Relaxed structures from a DFT study of interstitial P in Al2O3 (R-3c)

They can include metastable forms and reference structures, such as a clean host or a free molecule. Learned potentials proposed many of the starting structures, and made any amorphous part.

A periodic cell (Al76O114P, charge +1), relaxed in r2SCAN:
191
Lattice="7.1392 9.6176 4.3319 11.8987 -1.3739 -4.3319 -4.7595 10.9915 -4.3319" pbc="T T T"
O 7.872 8.128 -7.585
O 5.485 9.726 -7.588
O 8.058 10.955 -7.635
Al 7.129 9.608 -6.741
Al 7.156 6.879 -6.253
Al 9.51 10.911 -6.297
Al 4.753 10.98 -6.261
O 8.784 4.232 -5.412
O 6.223 5.5 -5.4
O 10.964 5.501 -5.434
O 4.047 6.771 -5.374
O 8.79 6.752 -5.41
O 6.407 8.344 -5.413
O 1.65 8.368 -5.395
O 11.17 8.357 -5.414
O 3.832 9.618 -5.416
O 8.588 9.568 -5.426
O 6.376 10.844 -5.404
O 1.656 10.882 -5.416
O 11.164 10.893 -5.415
O 8.629 12.195 -5.414
O 4.037 12.476 -5.421
O 6.232 13.738 -5.415
P 9.52 13.74 -5.425
O 11.3 13.741 -5.413
Al 7.145 4.12 -4.565
Al 11.851 4.129 -4.621
Al -0.002 8.249 -4.566
Al 9.519 8.232 -4.569
Al 4.766 8.26 -4.565
Al 2.4 12.356 -4.577
Al 7.075 12.315 -4.534
Al 11.975 12.335 -4.533
Al 9.508 16.569 -4.534
Al 11.845 1.323 -4.123
Al 4.768 5.517 -4.075
Al 9.501 5.503 -4.092
Al -2.377 9.599 -4.092
Al 2.379 9.621 -4.09
Al 7.142 9.603 -4.089
Al 11.892 9.609 -4.095
Al 4.756 13.749 -4.094
Al 11.909 17.859 -4.094
O 12.525 2.865 -3.363
O -1.604 13.535 -3.363
O 8.059 0 -3.252
O 10.235 1.252 -3.254
O 10.412 4.127 -3.256
O 12.598 5.405 -3.303
O 10.243 6.98 -3.253
O 12.82 8.248 -3.257
O 3.303 8.256 -3.255
O -1.641 11.075 -3.256
O 3.11 11.101 -3.252
O 0.938 12.359 -3.253
O 3.113 13.626 -3.257
O 7.865 2.86 -3.246
O 5.667 4.122 -3.248
O 3.108 5.384 -3.248
O 7.861 5.384 -3.248
O 0.736 6.969 -3.248
O 5.496 6.989 -3.239
O -1.454 8.238 -3.248
O 8.063 8.239 -3.242
O 0.73 9.503 -3.246
O 5.489 9.506 -3.243
O 10.246 9.492 -3.247
O 7.84 11.081 -3.194
O 12.647 11.083 -3.242
O 5.655 12.358 -3.242
O 12.661 13.615 -3.194
Al 9.519 13.74 -3.243
O 5.477 15.233 -3.247
O 15.011 15.228 -3.242
O 8.057 16.522 -3.195
O 12.834 16.493 -3.247
O 10.255 17.776 -3.243
O 10.499 12.28 -3.135
O 7.766 13.621 -3.136
O 10.294 15.317 -3.135
Al 4.77 2.727 -2.422
Al 9.512 2.737 -2.407
Al -2.383 6.868 -2.405
Al 2.393 6.888 -2.422
Al 7.14 6.874 -2.405
Al 11.896 6.883 -2.409
Al 9.504 10.921 -2.373
Al 0.013 10.991 -2.406
Al 4.746 10.983 -2.403
Al 14.293 10.984 -2.403
Al 2.392 15.109 -2.409
Al 11.968 15.136 -2.373
Al 7.086 15.161 -2.373
Al 9.518 19.251 -2.403
Al 2.38 4.122 -1.97
Al 11.834 4.17 -1.965
Al 0.074 16.52 -1.965
Al 4.768 -0.016 -1.933
Al 7.148 4.124 -1.93
Al 9.519 8.225 -1.922
Al -0.006 8.25 -1.93
Al 4.769 8.259 -1.932
Al 14.272 8.255 -1.93
Al 11.929 12.329 -1.876
Al 2.393 12.365 -1.929
Al 7.092 12.357 -1.877
Al 16.64 12.366 -1.932
Al 4.743 16.497 -1.921
Al 9.536 16.532 -1.877
O 4.051 1.472 -1.122
O 6.226 2.743 -1.097
O 1.477 2.766 -1.068
O -0.75 4 -1.122
O 4.006 4.017 -1.068
O 8.792 4.009 -1.082
O 13.389 4.291 -1.083
O 1.658 5.582 -1.068
O 6.422 5.615 -1.101
O 11.133 5.639 -1.094
O 15.922 5.596 -1.083
O 3.839 6.893 -1.122
O 8.592 6.872 -1.079
O 13.342 6.917 -1.073
O 1.651 8.142 -1.096
O 6.413 8.138 -1.08
O 11.162 8.14 -1.081
O 15.925 8.127 -1.089
O 4.026 9.733 -1.084
O 8.792 9.722 -1.068
O 13.553 9.733 -1.084
O 1.456 10.998 -1.089
O 6.206 10.984 -1.063
O 15.735 10.986 -1.084
O 4.033 12.249 -1.084
O 13.561 12.248 -1.063
O 8.797 12.28 -1.097
O 1.698 13.84 -1.073
O 11.144 13.844 -1.097
O 3.848 15.116 -1.081
O 8.616 15.094 -1.098
O 1.697 16.392 -1.094
O 6.404 16.378 -1.068
O 4.036 17.976 -1.078
O 6.221 19.23 -1.08
O 10.979 10.971 -1.042
O 6.391 13.859 -1.042
Al 2.398 1.328 -0.289
Al 4.79 5.533 -0.289
Al 9.508 5.502 -0.237
Al 2.378 9.64 -0.245
Al 7.136 9.614 -0.234
Al 11.91 9.603 -0.233
Al 16.64 9.605 -0.245
Al 4.742 13.737 -0.233
Al 9.519 13.739 -0.195
Al 2.39 17.867 -0.237
Al 4.83 2.726 0.208
Al 2.362 6.941 0.208
Al 7.154 6.881 0.24
Al 11.885 6.874 0.243
Al 4.757 10.989 0.241
Al 14.282 10.99 0.242
Al 2.391 15.123 0.243
Al 9.534 10.973 0.257
Al 7.116 15.11 0.257
O 5.521 4.248 1.029
O 3.359 5.582 0.969
Al 2.38 4.121 1.079
O 8.063 5.501 1.079
O 5.508 6.78 1.076
O 10.243 6.759 1.09
O 3.106 8.371 1.078
O 7.871 8.361 1.084
O 12.627 8.355 1.089
O 5.684 9.62 1.086
O 10.445 9.607 1.093
O 3.11 10.882 1.08
O 7.876 10.893 1.084
O 12.638 10.872 1.076
O 5.477 12.472 1.076
O 10.248 12.477 1.084
O 3.302 13.74 1.089
O 8.061 13.739 1.084
O 5.478 15.004 1.093
Al 9.522 8.241 1.927
Al 4.754 8.255 1.925
Al 7.116 12.367 1.91
Al 7.137 9.609 2.402
O 6.216 8.243 3.25
O 8.792 9.492 3.23
O 6.402 11.098 3.235

A periodic cell (Al76O114P, charge +3), relaxed in r2SCAN:
191
Lattice="7.1392 9.6176 4.3319 11.8987 -1.3739 -4.3319 -4.7595 10.9915 -4.3319" pbc="T T T"
O 7.876 8.135 -7.579
O 5.499 9.742 -7.587
O 8.078 10.999 -7.578
Al 7.143 9.62 -6.736
Al 7.151 6.887 -6.254
Al 9.54 10.928 -6.305
Al 4.771 10.996 -6.256
P 9.517 13.739 -5.877
O 8.772 4.237 -5.413
O 6.191 5.484 -5.41
O 10.968 5.493 -5.426
O 4.05 6.761 -5.382
O 8.785 6.759 -5.411
O 1.657 8.354 -5.403
O 6.418 8.367 -5.414
O 11.171 8.354 -5.418
O 3.845 9.626 -5.424
O 8.605 9.622 -5.412
O 1.657 10.876 -5.422
O 6.43 10.903 -5.408
O 11.158 10.902 -5.418
O 4.032 12.484 -5.417
O 6.24 13.737 -5.418
O 8.828 12.423 -5.315
O 11.002 13.8 -5.315
O 8.722 14.995 -5.315
Al 7.133 4.113 -4.57
Al 11.807 4.113 -4.603
Al 0.008 8.244 -4.571
Al 9.521 8.24 -4.571
Al 4.774 8.276 -4.572
Al 2.395 12.349 -4.577
Al 11.893 12.347 -4.511
Al 7.125 12.378 -4.511
Al 9.535 16.493 -4.511
Al 11.824 1.32 -4.1
Al 9.483 5.51 -4.089
Al 4.784 5.551 -4.073
Al -2.377 9.581 -4.089
Al 2.383 9.626 -4.098
Al 7.144 9.627 -4.089
Al 11.902 9.597 -4.096
Al 4.738 13.745 -4.096
Al 11.912 17.876 -4.095
O 12.484 2.856 -3.359
O -1.578 13.507 -3.36
O 8.062 0 -3.256
O 10.217 1.261 -3.255
O 10.393 4.133 -3.256
O 7.837 5.386 -3.253
O -1.446 8.217 -3.253
O 12.824 8.227 -3.255
O 3.313 8.267 -3.265
O -1.639 11.057 -3.256
O 3.106 11.105 -3.256
O 0.937 12.341 -3.256
O 3.09 13.632 -3.255
O 7.84 2.864 -3.245
O 5.62 4.123 -3.25
O 3.111 5.385 -3.24
O 12.623 5.364 -3.246
O 0.757 6.929 -3.25
O 5.503 7.008 -3.248
O 10.244 6.971 -3.248
O 8.07 8.255 -3.243
O 0.736 9.481 -3.245
O 5.494 9.528 -3.25
O 10.259 9.485 -3.249
O 7.859 11.113 -3.224
O 12.621 11.084 -3.239
O 10.446 12.323 -3.181
O 5.667 12.379 -3.238
O 7.827 13.644 -3.181
O 12.621 13.616 -3.224
O 5.463 15.224 -3.249
O 14.991 15.228 -3.243
O 10.28 15.252 -3.181
O 8.072 16.489 -3.224
O 12.831 16.509 -3.248
O 10.264 17.754 -3.238
Al 9.518 13.74 -2.595
Al 4.784 2.692 -2.426
Al 9.49 2.743 -2.41
Al -2.399 6.867 -2.404
Al 2.414 6.921 -2.426
Al 7.144 6.887 -2.405
Al 11.896 6.864 -2.404
Al 9.514 10.914 -2.413
Al 0.016 10.97 -2.41
Al 4.736 10.996 -2.411
Al 14.284 10.97 -2.411
Al 2.374 15.117 -2.404
Al 11.966 15.149 -2.413
Al 7.072 15.155 -2.413
Al 9.532 19.252 -2.411
Al 2.378 4.122 -2.004
Al 11.831 4.135 -1.972
Al 0.043 16.538 -1.973
Al 4.774 -0.035 -1.938
Al 7.139 4.134 -1.929
Al -0.013 8.239 -1.929
Al 9.525 8.224 -1.922
Al 14.274 8.23 -1.924
Al 4.78 8.276 -1.938
Al 11.93 12.3 -1.902
Al 2.368 12.375 -1.924
Al 7.065 12.369 -1.902
Al 16.618 12.369 -1.938
Al 4.737 16.49 -1.922
Al 9.557 16.549 -1.902
O 8.819 12.38 -1.174
O 11.043 13.814 -1.174
O 8.689 15.023 -1.174
O 4.059 1.469 -1.138
O 6.202 2.761 -1.089
O -0.761 3.993 -1.137
O 8.786 4.008 -1.085
O 6.411 5.615 -1.094
O 11.167 5.597 -1.08
O 15.913 5.587 -1.086
O 13.364 6.84 -1.077
O 3.836 6.904 -1.138
O 8.598 6.872 -1.079
O 1.645 8.114 -1.089
O 6.42 8.145 -1.082
O 11.173 8.118 -1.082
O 15.932 8.126 -1.085
O 4.029 9.738 -1.09
O 13.551 9.717 -1.092
O 8.79 9.756 -1.079
O 1.448 10.991 -1.085
O 6.213 10.999 -1.071
O 10.967 10.971 -1.051
O 15.727 10.987 -1.09
O 13.543 12.248 -1.071
O 4.017 12.258 -1.092
O 1.619 13.858 -1.077
O 6.395 13.868 -1.05
O 3.821 15.116 -1.082
O 1.641 16.382 -1.08
O 6.431 16.361 -1.078
O 4.03 17.969 -1.079
O 6.221 19.219 -1.082
O 1.534 2.822 -0.982
O 3.926 4.041 -0.982
O 1.675 5.502 -0.981
Al 2.431 1.301 -0.272
Al 4.795 5.578 -0.272
Al 9.512 5.495 -0.239
Al 2.385 9.641 -0.245
Al 7.132 9.626 -0.238
Al 11.917 9.588 -0.24
Al 16.633 9.611 -0.245
Al 4.722 13.737 -0.24
Al 2.379 17.866 -0.239
Al 9.517 13.739 -0.099
Al 4.841 2.712 0.231
Al 7.167 6.892 0.242
Al 11.902 6.859 0.243
Al 2.368 6.96 0.232
Al 4.748 10.992 0.234
Al 14.281 10.983 0.234
Al 2.366 15.114 0.243
Al 9.551 10.941 0.258
Al 7.076 15.109 0.258
Al 2.378 4.122 0.567
O 3.368 5.621 0.972
O 5.471 4.246 1.086
O 8.052 5.503 1.085
O 10.25 6.744 1.089
O 5.519 6.793 1.076
O 12.64 8.338 1.082
O 3.121 8.381 1.077
O 7.883 8.38 1.079
O 5.697 9.638 1.088
O 10.454 9.591 1.084
O 3.106 10.878 1.076
O 7.897 10.932 1.082
O 12.639 10.857 1.067
O 5.46 12.476 1.067
O 10.244 12.473 1.092
O 3.278 13.735 1.082
O 8.057 13.744 1.092
O 5.455 15.003 1.084
Al 9.529 8.23 1.927
Al 4.768 8.269 1.923
Al 7.076 12.371 1.907
Al 7.148 9.61 2.403
O 6.215 8.247 3.247
O 8.794 9.501 3.238
O 6.427 11.108 3.244

A periodic cell (Al76O114P, charge +5), relaxed in r2SCAN:
191
Lattice="7.1392 9.6176 4.3319 11.8987 -1.3739 -4.3319 -4.7595 10.9915 -4.3319" pbc="T T T"
O 7.871 8.157 -7.566
O 5.487 9.724 -7.587
O 8.177 10.994 -7.511
Al 7.068 9.576 -6.734
P 9.426 10.932 -6.329
Al 4.756 10.984 -6.267
Al 7.156 6.87 -6.238
O 8.844 12.281 -5.553
O 8.737 9.73 -5.506
O 10.993 11.009 -5.548
O 8.793 4.245 -5.421
O 6.223 5.514 -5.403
O 10.975 5.504 -5.404
O 4.03 6.767 -5.411
O 8.802 6.784 -5.407
O 1.638 8.361 -5.414
O 6.454 8.379 -5.392
O 11.172 8.391 -5.405
O 3.836 9.624 -5.408
O 6.435 10.849 -5.426
O 1.633 10.896 -5.396
O 4.064 12.468 -5.411
O 11.073 13.638 -5.432
O 6.241 13.714 -5.413
O 8.827 14.901 -5.396
Al 7.16 4.138 -4.577
Al 11.893 4.135 -4.577
Al -0.009 8.235 -4.572
Al 4.745 8.245 -4.567
Al 2.444 12.346 -4.621
Al 7.095 12.329 -4.551
Al 9.516 16.49 -4.55
Al 9.547 8.221 -4.534
Al 11.906 12.403 -4.174
Al 11.867 1.416 -4.127
Al 4.751 5.521 -4.076
Al 9.525 5.494 -4.079
Al -2.419 9.568 -4.116
Al 2.374 9.6 -4.103
Al 4.766 13.737 -4.087
Al 11.889 17.858 -4.09
Al 11.933 9.521 -3.989
Al 7.07 9.618 -4.02
Al 9.503 13.78 -3.988
O 7.886 2.861 -3.256
O 5.694 4.134 -3.28
O 8.076 8.275 -3.278
O 0.723 9.502 -3.253
O 10.259 9.528 -3.268
O 7.867 11.089 -3.273
O 7.859 13.589 -3.278
O 8.069 16.452 -3.254
O 8.069 -0.005 -3.241
O 10.267 1.248 -3.242
O 12.617 2.838 -3.249
O 10.449 4.117 -3.245
O 3.095 5.39 -3.247
O 7.874 5.392 -3.245
O 12.644 5.351 -3.221
O 0.712 6.981 -3.245
O 5.489 6.994 -3.245
O 10.26 6.985 -3.24
O 3.29 8.245 -3.248
O 12.841 8.192 -3.228
O -1.463 8.269 -3.23
O 5.452 9.511 -3.239
O 3.052 11.118 -3.238
O 12.585 11.06 -3.196
O -1.695 11.222 -3.166
O 5.667 12.347 -3.246
O 0.759 12.438 -3.224
O 10.403 12.389 -3.198
O 3.064 13.604 -3.233
O 12.67 13.646 -3.161
O -1.582 13.669 -3.219
O 5.473 15.211 -3.233
O 10.284 15.217 -3.249
O 15.019 15.256 -3.243
O 12.832 16.494 -3.247
O 10.248 17.738 -3.24
Al 4.763 2.743 -2.62
Al 9.528 2.741 -2.414
Al 14.213 2.816 -2.447
Al 11.905 6.834 -2.378
Al -2.37 6.875 -2.393
Al 2.366 6.877 -2.415
Al 7.14 6.878 -2.417
Al 0.013 10.894 -2.393
Al 4.748 10.985 -2.39
Al 9.492 10.973 -2.377
Al 14.293 10.968 -2.383
Al 2.455 15.149 -2.43
Al 7.127 15.102 -2.399
Al 11.915 15.152 -2.363
Al 9.525 19.225 -2.412
Al -0.023 13.743 -2.178
Al 4.764 -0.04 -1.954
Al 2.36 4.146 -1.954
Al 7.171 4.13 -1.951
Al 11.875 4.112 -1.915
Al 0 8.218 -1.919
Al 4.743 8.247 -1.924
Al 9.525 8.228 -1.901
Al 14.288 8.22 -1.906
Al 2.437 12.315 -1.901
Al 7.12 12.352 -1.902
Al 16.657 12.369 -1.919
Al 4.771 16.484 -1.92
Al 9.508 16.495 -1.907
Al 0.006 16.573 -1.913
Al 11.897 12.364 -1.709
O 4.003 1.471 -1.156
O 6.262 2.703 -1.166
O 1.474 2.757 -1.063
O -0.724 4.014 -1.088
O 4.039 4.028 -1.14
O 8.798 3.992 -1.07
O 1.652 5.607 -1.068
O 6.4 5.573 -1.067
O 11.176 5.586 -1.068
O 15.914 5.601 -1.07
O 13.359 6.843 -1.071
O 3.819 6.882 -1.085
O 8.59 6.861 -1.092
O 1.638 8.138 -1.077
O 6.401 8.12 -1.088
O 11.175 8.116 -1.082
O 15.938 8.124 -1.081
O 4.011 9.737 -1.087
O 8.782 9.717 -1.088
O 13.557 9.713 -1.085
O 1.39 11.025 -1.072
O 6.206 10.978 -1.08
O 10.96 10.971 -1.055
O 15.745 10.986 -1.084
O 8.774 12.241 -1.086
O 13.566 12.244 -1.054
O 4.029 12.253 -1.07
O 1.453 13.741 -1.092
O 6.403 13.845 -1.087
O 3.785 15.08 -1.082
O 8.587 15.105 -1.096
O 1.636 16.323 -1.088
O 6.398 16.372 -1.074
O 4.014 17.957 -1.082
O 11.16 13.865 -1.046
O 6.195 19.259 -1.04
Al 2.363 1.349 -0.384
Al 4.737 5.539 -0.293
Al 4.804 2.735 -0.157
Al 9.522 5.49 -0.244
Al 2.389 9.598 -0.227
Al 7.128 9.605 -0.242
Al 11.908 9.583 -0.245
Al 16.662 9.611 -0.247
Al 4.765 13.73 -0.226
Al 9.487 13.742 -0.244
Al 2.363 17.86 -0.239
Al 2.37 6.877 0.237
Al 7.144 6.872 0.223
Al 9.496 10.965 0.246
Al 14.307 10.98 0.246
Al 7.125 15.113 0.245
Al 11.903 6.849 0.255
Al 4.755 10.981 0.255
Al 2.417 15.16 0.3
O 12.632 10.855 1.046
O 5.466 4.065 1.102
O 3.331 5.472 1.091
O 8.063 5.502 1.073
O 5.49 6.709 1.084
O 10.251 6.744 1.09
O 3.118 8.339 1.087
O 7.86 8.346 1.082
O 12.627 8.338 1.093
O 5.678 9.61 1.085
O 10.434 9.598 1.087
O 3.091 10.87 1.073
O 7.863 10.87 1.097
O 5.474 12.471 1.09
O 10.225 12.472 1.056
O 3.264 13.729 1.068
O 8.051 13.737 1.085
O 5.468 15.001 1.078
Al 9.51 8.223 1.903
Al 4.758 8.252 1.919
Al 7.125 12.362 1.905
Al 7.123 9.601 2.395
O 6.207 8.222 3.24
O 8.772 9.484 3.265
O 6.446 11.094 3.285

A periodic cell (Al76O114P, charge -2, atomic moments summing to 0.6 μB), relaxed in r2SCAN:
191
Lattice="7.1392 9.6176 4.3319 11.8987 -1.3739 -4.3319 -4.7595 10.9915 -4.3319" pbc="T T T"
O 7.854 8.132 -7.583
O 5.487 9.725 -7.574
O 8.07 10.954 -7.586
Al 7.138 9.623 -6.739
Al 7.102 6.887 -6.254
Al 4.764 10.998 -6.261
Al 9.515 11.004 -6.254
O 1.663 8.421 -5.497
O 8.769 4.239 -5.433
O 6.205 5.496 -5.419
O 10.819 5.664 -5.401
O 4.026 6.761 -5.413
O 8.71 6.799 -5.401
O 6.389 8.373 -5.417
O 11.166 8.379 -5.426
O 3.847 9.632 -5.414
O 8.591 9.619 -5.419
O 1.661 10.897 -5.433
O 6.418 10.898 -5.422
O 11.18 10.887 -5.422
O 4.038 12.474 -5.419
O 11.007 13.738 -5.391
O 6.161 13.783 -5.356
O 8.814 15.01 -5.39
O 8.859 12.428 -5.313
Al 11.623 4.163 -4.859
Al -0.018 8.282 -4.698
Al 7.134 4.121 -4.579
Al 4.742 8.25 -4.567
Al 9.511 8.259 -4.585
Al 2.406 12.354 -4.576
Al 7.154 12.4 -4.598
Al 11.906 12.37 -4.574
Al 9.525 16.494 -4.561
Al 11.913 1.384 -4.058
Al 4.746 5.492 -4.089
Al 9.468 5.554 -4.077
Al -2.394 9.618 -4.096
Al 2.361 9.614 -4.093
Al 7.13 9.632 -4.097
Al 11.894 9.62 -4.106
Al 4.774 13.748 -4.084
Al 9.527 13.741 -4.095
Al 11.899 17.867 -4.086
O 0.803 7.292 -3.508
O 8.058 -0.006 -3.262
O 10.218 1.243 -3.257
O 7.883 2.862 -3.269
O 5.708 4.117 -3.272
O 10.43 4.138 -3.308
O 3.102 5.336 -3.274
O 5.487 6.981 -3.265
O 3.297 8.244 -3.251
O -1.489 8.273 -3.268
O 5.483 9.512 -3.253
O 10.242 9.516 -3.269
O 0.715 9.624 -3.272
O -1.656 11.101 -3.254
O 3.115 11.106 -3.254
O 12.632 11.104 -3.261
O 5.684 12.357 -3.256
O 14.995 15.229 -3.251
O 7.85 5.4 -3.247
O 10.214 7.016 -3.231
O 8.043 8.259 -3.247
O 12.816 8.271 -3.239
O 7.859 11.095 -3.249
O 0.943 12.393 -3.248
O 10.468 12.368 -3.237
O -1.628 13.611 -3.248
O 3.129 13.628 -3.246
O 7.875 13.637 -3.235
O 12.645 13.63 -3.246
O 5.478 15.231 -3.234
O 10.254 15.225 -3.235
O 8.066 16.481 -3.23
O 12.819 16.489 -3.241
O 10.262 17.754 -3.245
O 12.62 5.499 -3.087
O 12.492 2.581 -2.848
Al 4.854 2.716 -2.411
Al 9.535 2.755 -2.408
Al 14.277 2.762 -2.433
Al 2.31 6.824 -2.371
Al -2.414 6.911 -2.414
Al 7.119 6.885 -2.403
Al 11.868 6.917 -2.363
Al -0.004 11.037 -2.414
Al 4.764 10.999 -2.414
Al 9.519 10.993 -2.437
Al 14.268 10.985 -2.418
Al 2.395 15.109 -2.414
Al 11.897 15.11 -2.405
Al 9.526 19.243 -2.419
Al 7.124 15.114 -2.323
Al 2.481 3.872 -2.075
Al 11.919 4.128 -1.968
O 0.745 5.807 -2.034
Al 0.011 8.291 -2.01
Al 16.607 12.34 -1.962
Al 4.773 0.001 -1.942
Al 7.151 4.132 -1.925
Al 4.74 8.249 -1.935
Al 9.5 8.245 -1.934
Al 14.284 8.255 -1.914
Al 2.392 12.374 -1.931
Al 7.14 12.367 -1.944
Al 11.9 12.355 -1.936
Al 0.042 16.495 -1.879
Al 4.76 16.484 -1.929
Al 9.513 16.498 -1.922
O 1.434 2.522 -1.181
O 4.058 1.459 -1.084
O 6.288 2.715 -1.106
O -0.838 3.9 -1.102
O 4.189 3.939 -1.132
O 8.784 4.028 -1.094
O 6.413 5.615 -1.085
O 11.154 5.614 -1.053
O 3.881 6.912 -1.082
O 8.591 6.871 -1.085
O 6.411 8.143 -1.102
O 11.156 8.141 -1.085
O 15.934 8.143 -1.079
O 1.63 8.153 -1.078
O 4.021 9.745 -1.089
O 8.789 9.715 -1.099
O 13.545 9.732 -1.093
O 1.462 11.015 -1.08
O 6.218 10.984 -1.096
O 10.992 10.963 -1.111
O 15.71 10.976 -1.098
O 8.822 12.215 -1.139
O 4.036 12.264 -1.092
O 13.547 12.251 -1.093
O 6.416 13.832 -1.105
O 11.176 13.842 -1.101
O 1.662 13.854 -1.082
O 3.841 15.112 -1.077
O 8.602 15.129 -1.05
O 1.675 16.377 -1.069
O 6.386 16.405 -1.125
O 4.025 17.963 -1.087
O 6.205 19.258 -1.119
O 15.959 5.634 -1.042
O 13.367 6.913 -1.027
P 1.807 5.028 -0.432
Al 2.369 9.64 -0.251
Al 7.133 9.609 -0.251
Al 9.51 13.716 -0.313
Al 4.815 13.754 -0.262
Al 2.392 1.329 -0.237
Al 4.741 5.516 -0.233
Al 9.522 5.494 -0.234
Al 11.903 9.609 -0.249
Al 16.664 9.619 -0.244
Al 2.387 17.866 -0.235
Al 4.787 2.756 0.228
Al 7.145 6.865 0.234
Al 4.756 10.99 0.224
Al 9.521 10.955 0.201
Al 14.297 10.989 0.225
Al 2.391 15.109 0.235
Al 11.902 6.851 0.257
Al 2.349 6.972 0.387
Al 7.289 15.167 0.535
O 8.112 13.503 0.947
O 7.864 10.818 1.042
O 10.354 12.387 1.018
O 5.526 4.229 1.081
O 8.067 5.494 1.081
O 5.548 6.789 1.101
O 10.24 6.772 1.074
O 7.874 8.34 1.073
O 3.129 8.416 1.115
O 12.62 8.363 1.073
O 5.677 9.612 1.07
O 10.443 9.611 1.067
O 3.107 10.895 1.072
O 12.658 10.862 1.065
O 5.475 12.463 1.059
O 3.301 13.736 1.077
O 5.496 15.018 1.095
O 3.461 5.603 1.247
Al 4.785 8.245 1.938
Al 9.515 8.242 1.914
Al 7.124 12.292 1.911
Al 7.149 9.6 2.4
O 8.794 9.462 3.244
O 6.384 11.053 3.234
O 6.229 8.245 3.257
